Relaxed structures: Ge3Si3N8

Biaxial strain was applied to Ge3Si3N8 in the (001) plane. Positive strain is tensile. Indices refer to the conventional cell of the ordered crystal (C2). On the cubic axes of the simpler crystal in which Si and Ge aren't told apart, (001) is of the type {110}. The atoms and the rest of the lattice relaxed, so that the only stress is the imposed one.

Ge3Si3N8 (C2), -1.6% biaxial strain in the (001) plane, relaxed in PBEsol (Quantum ESPRESSO):
{"group": "C2", "cell": {"a": 9.219, "b": 6.535, "c": 6.555, "beta": 133.67}, "sites": [["Ge", "2a", 0, 0.886, 0], ["Ge", "4c", 0.1212, 0.4967, 0.8752], ["N", "4c", 0.0352, 0.2667, 0.3167], ["N", "4c", 0.036, 0.7252, 0.2599], ["N", "4c", 0.2168, 0.969, 0.738], ["N", "4c", 0.2272, 0.0391, 0.2045], ["Si", "2b", 0, 0.1177, 0.5], ["Si", "4c", 0.2465, 0.7514, 0.6164]]}

Ge3Si3N8 (C2), -0.8% biaxial strain in the (001) plane, relaxed in PBEsol (Quantum ESPRESSO):
{"group": "C2", "cell": {"a": 9.294, "b": 6.588, "c": 6.567, "beta": 134.07}, "sites": [["Ge", "2a", 0, 0.8851, 0], ["Ge", "4c", 0.121, 0.4971, 0.8733], ["N", "4c", 0.0359, 0.2676, 0.3186], ["N", "4c", 0.0361, 0.7243, 0.2598], ["N", "4c", 0.2165, 0.9681, 0.7381], ["N", "4c", 0.226, 0.04, 0.2029], ["Si", "2b", 0, 0.1174, 0.5], ["Si", "4c", 0.2478, 0.7516, 0.618]]}

Ge3Si3N8 (C2), +0.8% biaxial strain in the (001) plane, relaxed in PBEsol (Quantum ESPRESSO):
{"group": "C2", "cell": {"a": 9.349, "b": 6.694, "c": 6.59, "beta": 134.24}, "sites": [["Ge", "2a", 0, 0.1164, 0], ["Ge", "4c", 0.1203, 0.5022, 0.371], ["N", "4c", 0.0363, 0.2773, 0.8131], ["N", "4c", 0.0373, 0.7307, 0.7524], ["N", "4c", 0.2158, 0.0338, 0.6935], ["N", "4c", 0.2238, 0.9583, 0.2477], ["Si", "2b", 0, 0.8832, 0.5], ["Si", "4c", 0.2499, 0.248, 0.8787]]}

Ge3Si3N8 (C2), +1.6% biaxial strain in the (001) plane, relaxed in PBEsol (Quantum ESPRESSO):
{"group": "C2", "cell": {"a": 9.304, "b": 6.747, "c": 6.602, "beta": 133.88}, "sites": [["Ge", "2a", 0, 0.1169, 0], ["Ge", "4c", 0.12, 0.5019, 0.372], ["N", "4c", 0.0365, 0.2782, 0.8135], ["N", "4c", 0.0381, 0.7298, 0.7521], ["N", "4c", 0.2154, 0.0347, 0.6928], ["N", "4c", 0.2228, 0.9576, 0.2472], ["Si", "2b", 0, 0.8834, 0.5], ["Si", "4c", 0.2492, 0.7478, 0.1209]]}

Ge3Si3N8 (C2), +1.6% biaxial strain in the (001) plane, other dimensions held, relaxed in PBEsol (Quantum ESPRESSO):
{"group": "C2", "cell": {"a": 9.393, "b": 6.747, "c": 6.63, "beta": 134.13}, "sites": [["Ge", "2a", 0, 0.1166, 0], ["Ge", "4c", 0.1203, 0.502, 0.3714], ["N", "4c", 0.0374, 0.2785, 0.815], ["N", "4c", 0.0385, 0.7296, 0.7525], ["N", "4c", 0.2147, 0.0348, 0.6915], ["N", "4c", 0.2226, 0.9573, 0.2474], ["Si", "2b", 0, 0.8831, 0.5], ["Si", "4c", 0.25, 0.748, 0.1213]]}
